Magnetic moments of TaNb2Mn3B3 (Pmma)

The starting structure is that of TaRuB (Pmma), with Ru replaced by Mn, and the Ta on one of its sites replaced by Nb.

VASP relaxed the atoms and the lattice in PBE, with PBE PAW potentials (B, Mn_pv, Nb_pv, Ta_pv), a 520 eV cutoff, Gaussian smearing of 0.1 eV and 3×9×4 k-points along the computed cell's own vectors. The spins are collinear and spin–orbit coupling is left out, so no moment has an orbital part. An atom's moment is the part within a sphere round it, so the atoms' moments needn't add up to the cell's.

Computing times, on virtual CPUs of a shared server
Method | k-points | Work | Runs | Total CPU time
PBE (VASP) | 3×9×4 | 1 cell of 18 atoms, relaxed | 4 | 2.5 h
A total includes any relaxation, mostly from another method's geometry, and further runs for band edges, spin states, other properties or references, whose cells and meshes can differ.

The PBE formation energy is against the pure elements, each relaxed by the same method, and has no fitted corrections. In a test on known compounds, such values lay typically 0.05 eV per atom from measured enthalpies, and over 0.18 in one case of ten. It doesn't show whether the crystal is stable against other compounds.

The crystal is orthorhombic, Pmma (No. 51), with a = 10.589 Å, b = 3.110 Å, c = 6.129 Å. These and the sites are of the conventional cell, and the computed one has 18 atoms.

Element | Site | Position | Spin moment in PBE (μB)
B | 4j | 0.0867, 1/2, 0.0501 | 0.00
B | 2e | 1/4, 0, 0.5448 | 0.00
Mn | 4j | 0.1269, 1/2, 0.4236 | 0.05
Mn | 2f | 3/4, 1/2, 0.2083 | 0.02
Nb | 4i | 0.5467, 0, 0.2426 | −0.01
Ta | 2e | 1/4, 0, 0.1426 | −0.01

Net spin moment of the 18-atom cell: PBE gives 0.18 μB
Formation energy: PBE gives −0.563 eV/atom
Volume: PBE gives 11.21 Å³ per atom

In PBE the state given has no atom with a moment of 0.1 μB or more, and no gap or one of under 0.1 eV. Its spins started with sizes of 4 μB on Mn. The crystal was first relaxed from a start with parallel spins, and two other patterns of signs were then tried at that geometry. Both ended with much the same moments as the first. An order that wasn't tried may lie lower. The relaxation kept the symmetry of the atoms and their starting spins. Any distortions of under 0.02 Å were then averaged out.